Relaxed structures: HfV2C2

In HfV2C2, a fraction x of the V atoms was replaced by Ta. Every composition used one cell of 10 atoms with 4 of these sites, and the atoms and the lattice relaxed.

HfV2C2 (started in Immm), relaxed in r2SCAN+D3(BJ) (our DFT code):
{"group": "C2/m", "cell": {"a": 5.033, "b": 9.688, "c": 3.081, "beta": 127.73}, "sites": [["C", "4h", 0, 0.1695, 0.5], ["Hf", "2a", 0, 0, 0], ["V", "4g", 0, 0.3062, 0]]}

HfV2C2 (started in Immm), relaxed in HISS+SOC (our DFT code):
{"group": "C2/m", "cell": {"a": 4.996, "b": 9.683, "c": 3.066, "beta": 127.82}, "sites": [["C", "4h", 0, 0.1711, 0.5], ["Hf", "2a", 0, 0, 0], ["V", "4g", 0, 0.3045, 0]]}

Hf2TaV3C4 (C2), relaxed in PBEsol (our DFT code) (doubtful: it relaxed to a cell whose proportions differ from the given one's by over 8%):
{"group": "C2", "cell": {"a": 5.124, "b": 9.697, "c": 5.124, "beta": 105.42}, "sites": [["C", "4c", 0.2412, 0.3305, 0.7584], ["C", "4c", 0.2477, 0.1677, 0.2466], ["Hf", "2a", 0, 0.9997, 0], ["Hf", "2b", 0, 0.5, 0.5], ["Ta", "2b", 0, 0.8158, 0.5], ["V", "2a", 0, 0.303, 0], ["V", "2a", 0, 0.6936, 0], ["V", "2b", 0, 0.1914, 0.5]]}

Hf2TaV3C4 (C2), relaxed in MS-B86bl (VASP):
{"group": "C2", "cell": {"a": 5.157, "b": 9.758, "c": 5.152, "beta": 105.44}, "sites": [["C", "4c", 0.2418, 0.3313, 0.7579], ["C", "4c", 0.2481, 0.1671, 0.247], ["Hf", "2a", 0, 0.0001, 0], ["Hf", "2b", 0, 0.5002, 0.5], ["Ta", "2b", 0, 0.8151, 0.5], ["V", "2a", 0, 0.304, 0], ["V", "2a", 0, 0.6928, 0], ["V", "2b", 0, 0.1909, 0.5]]}

Hf2TaV3C4 (C2), relaxed in r2SCAN+D3(BJ) (our DFT code):
{"group": "C2", "cell": {"a": 5.131, "b": 9.721, "c": 5.132, "beta": 105.3}, "sites": [["C", "4c", 0.2414, 0.3305, 0.7583], ["C", "4c", 0.2478, 0.1678, 0.2464], ["Hf", "2a", 0, 0, 0], ["Hf", "2b", 0, 0.5, 0.5], ["Ta", "2b", 0, 0.8157, 0.5], ["V", "2a", 0, 0.3037, 0], ["V", "2a", 0, 0.6932, 0], ["V", "2b", 0, 0.1907, 0.5]]}

Hf2TaV3C4 (C2), relaxed in HISS+SOC (our DFT code):
{"group": "C2", "cell": {"a": 5.097, "b": 9.735, "c": 5.103, "beta": 105.08}, "sites": [["C", "4c", 0.2406, 0.3293, 0.7588], ["C", "4c", 0.2464, 0.1684, 0.2447], ["Hf", "2a", 0, 0.9998, 0], ["Hf", "2b", 0, 0.5009, 0.5], ["Ta", "2b", 0, 0.8143, 0.5], ["V", "2a", 0, 0.3012, 0], ["V", "2a", 0, 0.6955, 0], ["V", "2b", 0, 0.1928, 0.5]]}

HfTaVC2 (C2), relaxed in r2SCAN (our DFT code):
{"group": "C2", "cell": {"a": 5.254, "b": 9.802, "c": 3.161, "beta": 126.96}, "sites": [["C", "2b", 0, 0.1653, 0.5], ["C", "2b", 0, 0.8311, 0.5], ["Hf", "2a", 0, 0.9994, 0], ["Ta", "2a", 0, 0.3119, 0], ["V", "2a", 0, 0.6923, 0]]}

HfTaVC2 (C2), relaxed in PBEsol (our DFT code) (doubtful: it relaxed to a cell whose proportions differ from the given one's by over 8%):
{"group": "C2", "cell": {"a": 5.231, "b": 9.722, "c": 3.14, "beta": 126.86}, "sites": [["C", "2b", 0, 0.1655, 0.5], ["C", "2b", 0, 0.8308, 0.5], ["Hf", "2a", 0, 0.9992, 0], ["Ta", "2a", 0, 0.3128, 0], ["V", "2a", 0, 0.6917, 0]]}

HfTaVC2 (C2), relaxed in MS-B86bl (VASP):
{"group": "C2", "cell": {"a": 5.253, "b": 9.784, "c": 3.157, "beta": 126.88}, "sites": [["C", "2b", 0, 0.1648, 0.5], ["C", "2b", 0, 0.8316, 0.5], ["Hf", "2a", 0, 0.9997, 0], ["Ta", "2a", 0, 0.3122, 0], ["V", "2a", 0, 0.6916, 0]]}

HfTaVC2 (C2), relaxed in r2SCAN+D3(BJ) (our DFT code):
{"group": "C2", "cell": {"a": 5.238, "b": 9.748, "c": 3.149, "beta": 126.94}, "sites": [["C", "2a", 0, 0.1656, 0], ["C", "2a", 0, 0.8308, 0], ["Hf", "2b", 0, 0.9995, 0.5], ["Ta", "2b", 0, 0.313, 0.5], ["V", "2b", 0, 0.6912, 0.5]]}

HfTaVC2 (C2), relaxed in HSE06 (our DFT code):
{"group": "C2", "cell": {"a": 5.233, "b": 9.8, "c": 3.153, "beta": 127.01}, "sites": [["C", "2b", 0, 0.1654, 0.5], ["C", "2b", 0, 0.8303, 0.5], ["Hf", "2a", 0, 0.9997, 0], ["Ta", "2a", 0, 0.311, 0], ["V", "2a", 0, 0.6936, 0]]}

HfTaVC2 (C2), relaxed in HISS+SOC (our DFT code):
{"group": "C2", "cell": {"a": 5.218, "b": 9.758, "c": 3.145, "beta": 127.05}, "sites": [["C", "2b", 0, 0.1703, 0.5], ["C", "2b", 0, 0.8347, 0.5], ["Hf", "2a", 0, 0, 0], ["Ta", "2a", 0, 0.6893, 0], ["V", "2a", 0, 0.3057, 0]]}

Hf2Ta3VC4 (C2), relaxed in PBEsol (our DFT code) (doubtful: it relaxed to a cell whose proportions differ from the given one's by over 8%):
{"group": "C2", "cell": {"a": 5.299, "b": 9.733, "c": 5.3, "beta": 106.73}, "sites": [["C", "4c", 0.2427, 0.6665, 0.7574], ["C", "4c", 0.2482, 0.8315, 0.2474], ["Hf", "2a", 0, 0.9995, 0], ["Hf", "2b", 0, 0.4996, 0.5], ["Ta", "2a", 0, 0.3147, 0], ["Ta", "2b", 0, 0.1806, 0.5], ["Ta", "2b", 0, 0.8163, 0.5], ["V", "2a", 0, 0.6933, 0]]}

Hf2Ta3VC4 (C2), relaxed in MS-B86bl (VASP):
{"group": "C2", "cell": {"a": 5.32, "b": 9.799, "c": 5.319, "beta": 106.67}, "sites": [["C", "4c", 0.2431, 0.6657, 0.7569], ["C", "4c", 0.2485, 0.8323, 0.2477], ["Hf", "2a", 0, 0.9997, 0], ["Hf", "2b", 0, 0.4999, 0.5], ["Ta", "2a", 0, 0.3139, 0], ["Ta", "2b", 0, 0.1816, 0.5], ["Ta", "2b", 0, 0.8157, 0.5], ["V", "2a", 0, 0.693, 0]]}

Hf2Ta3VC4 (C2), relaxed in r2SCAN+D3(BJ) (our DFT code):
{"group": "C2", "cell": {"a": 5.304, "b": 9.767, "c": 5.306, "beta": 106.59}, "sites": [["C", "4c", 0.2429, 0.6664, 0.7572], ["C", "4c", 0.2482, 0.8316, 0.2473], ["Hf", "2a", 0, 0.9996, 0], ["Hf", "2b", 0, 0.4999, 0.5], ["Ta", "2a", 0, 0.3145, 0], ["Ta", "2b", 0, 0.1806, 0.5], ["Ta", "2b", 0, 0.8166, 0.5], ["V", "2a", 0, 0.6928, 0]]}

Hf2Ta3VC4 (C2), relaxed in HISS+SOC (our DFT code):
{"group": "C2", "cell": {"a": 5.283, "b": 9.791, "c": 5.283, "beta": 106.38}, "sites": [["C", "4c", 0.2423, 0.6662, 0.7574], ["C", "4c", 0.2468, 0.8311, 0.2459], ["Hf", "2a", 0, 0.0003, 0], ["Hf", "2b", 0, 0.4997, 0.5], ["Ta", "2a", 0, 0.313, 0], ["Ta", "2b", 0, 0.1818, 0.5], ["Ta", "2b", 0, 0.8152, 0.5], ["V", "2a", 0, 0.6952, 0]]}

HfTa2C2 (Immm), relaxed in MS-B86bl (VASP):
{"group": "Immm", "cell": {"a": 3.201, "b": 4.337, "c": 9.81}, "sites": [["C", "4j", 0, 0.5, 0.3336], ["Hf", "2a", 0, 0, 0], ["Ta", "4i", 0, 0, 0.3165]]}

HfTa2C2 (Immm), relaxed in r2SCAN+D3(BJ) (our DFT code):
{"group": "Immm", "cell": {"a": 3.198, "b": 4.326, "c": 9.785}, "sites": [["C", "4j", 0, 0.5, 0.3329], ["Hf", "2a", 0, 0, 0], ["Ta", "4i", 0, 0, 0.3173]]}

HfTa2C2 (Immm), relaxed in HSE06 (our DFT code):
{"group": "Immm", "cell": {"a": 3.203, "b": 4.323, "c": 9.845}, "sites": [["C", "4j", 0, 0.5, 0.3332], ["Hf", "2a", 0, 0, 0], ["Ta", "4i", 0, 0, 0.3159]]}

HfTa2C2 (Immm), relaxed in HISS+SOC (our DFT code):
{"group": "Immm", "cell": {"a": 3.196, "b": 4.306, "c": 9.805}, "sites": [["C", "4j", 0, 0.5, 0.333], ["Hf", "2a", 0, 0, 0], ["Ta", "4i", 0, 0, 0.316]]}
